Relaxed structures: V4Mo2MnFe

Superlattices of V4Mo2MnFe and V4W2MnFe were built with (010) interfaces. Each has n planes of Mo and then n of W, and n was varied. Indices refer to the conventional cell of the ordered crystal (Pmm2). Each stands free: its atoms and lattice relaxed, so the two kinds of layer share one in-plane lattice. The two pure crystals are given unstrained, in the same structure.

V4Mo2MnFe (Pmm2), relaxed in PBEsol:
{"group": "Pmm2", "cell": {"a": 2.943, "b": 4.161, "c": 8.319}, "sites": [["Fe", "1d", 0.5, 0.5, 0.117], ["Mn", "1c", 0.5, 0, 0.8847], ["Mo", "1c", 0.5, 0, 0.3658], ["Mo", "1d", 0.5, 0.5, 0.6328], ["V", "1a", 0, 0, 0.1131], ["V", "1a", 0, 0, 0.6337], ["V", "1b", 0, 0.5, 0.3679], ["V", "1b", 0, 0.5, 0.8849]]}

V4Mo2MnFe (Pmm2), relaxed in HISS:
{"group": "Pmm2", "cell": {"a": 2.946, "b": 4.143, "c": 8.369}, "sites": [["Fe", "1d", 0.5, 0.5, 0.1177], ["Mn", "1c", 0.5, 0, 0.8849], ["Mo", "1c", 0.5, 0, 0.3655], ["Mo", "1d", 0.5, 0.5, 0.6323], ["V", "1a", 0, 0, 0.1133], ["V", "1a", 0, 0, 0.6359], ["V", "1b", 0, 0.5, 0.3664], ["V", "1b", 0, 0.5, 0.8841]]}

V4MoWMnFe (Pmm2), 1 + 1 superlattice, relaxed in r2SCAN (doubtful: the cells may be in different spin or electronic states, so their differences needn't come from the stated change):
{"group": "Pmm2", "cell": {"a": 2.964, "b": 4.197, "c": 8.383}, "sites": [["Fe", "1c", 0.5, 0, 0.1174], ["Mn", "1d", 0.5, 0.5, 0.8846], ["Mo", "1d", 0.5, 0.5, 0.3658], ["V", "1a", 0, 0, 0.3668], ["V", "1a", 0, 0, 0.8863], ["V", "1b", 0, 0.5, 0.1132], ["V", "1b", 0, 0.5, 0.6339], ["W", "1c", 0.5, 0, 0.6319]]}

V4MoWMnFe (Pmm2), 1 + 1 superlattice, relaxed in HSE06:
{"group": "Pmm2", "cell": {"a": 2.952, "b": 4.17, "c": 8.386}, "sites": [["Fe", "1c", 0.5, 0, 0.1176], ["Mn", "1d", 0.5, 0.5, 0.8851], ["Mo", "1d", 0.5, 0.5, 0.3656], ["V", "1a", 0, 0, 0.366], ["V", "1a", 0, 0, 0.8861], ["V", "1b", 0, 0.5, 0.1133], ["V", "1b", 0, 0.5, 0.6348], ["W", "1c", 0.5, 0, 0.6316]]}

V4MoWMnFe (Pmm2), 1 + 1 superlattice, relaxed in HISS:
{"group": "Pmm2", "cell": {"a": 2.95, "b": 4.155, "c": 8.383}, "sites": [["Fe", "1c", 0.5, 0, 0.1181], ["Mn", "1d", 0.5, 0.5, 0.8849], ["Mo", "1d", 0.5, 0.5, 0.3655], ["V", "1a", 0, 0, 0.3649], ["V", "1a", 0, 0, 0.886], ["V", "1b", 0, 0.5, 0.1135], ["V", "1b", 0, 0.5, 0.6357], ["W", "1c", 0.5, 0, 0.6315]]}

V4MoWMnFe (Pm), 2 + 2 superlattice, spin-polarized, relaxed in r2SCAN (doubtful):
{"group": "Pm", "cell": {"a": 8.452, "b": 3.033, "c": 8.504, "beta": 90.01}, "sites": [["Fe", "1b", 0.1256, 0.5, 0.1196], ["Fe", "1b", 0.6245, 0.5, 0.12], ["Mn", "1b", 0.3754, 0.5, 0.8812], ["Mn", "1b", 0.8745, 0.5, 0.8817], ["Mo", "1b", 0.1249, 0.5, 0.6305], ["Mo", "1b", 0.8751, 0.5, 0.3673], ["V", "1a", 0.1241, 0, 0.3721], ["V", "1a", 0.125, 0, 0.8823], ["V", "1a", 0.3739, 0, 0.6266], ["V", "1a", 0.3749, 0, 0.1193], ["V", "1a", 0.625, 0, 0.8834], ["V", "1a", 0.626, 0, 0.3715], ["V", "1a", 0.8751, 0, 0.1206], ["V", "1a", 0.876, 0, 0.6257], ["W", "1b", 0.375, 0.5, 0.3685], ["W", "1b", 0.625, 0.5, 0.6296]]}

V4W2MnFe (Pmm2), spin-polarized, relaxed in r2SCAN (doubtful):
{"group": "Pmm2", "cell": {"a": 3.033, "b": 4.232, "c": 8.508}, "sites": [["Fe", "1d", 0.5, 0.5, 0.1202], ["Mn", "1c", 0.5, 0, 0.881], ["V", "1a", 0, 0, 0.119], ["V", "1a", 0, 0, 0.6268], ["V", "1b", 0, 0.5, 0.3713], ["V", "1b", 0, 0.5, 0.8835], ["W", "1c", 0.5, 0, 0.3686], ["W", "1d", 0.5, 0.5, 0.6296]]}
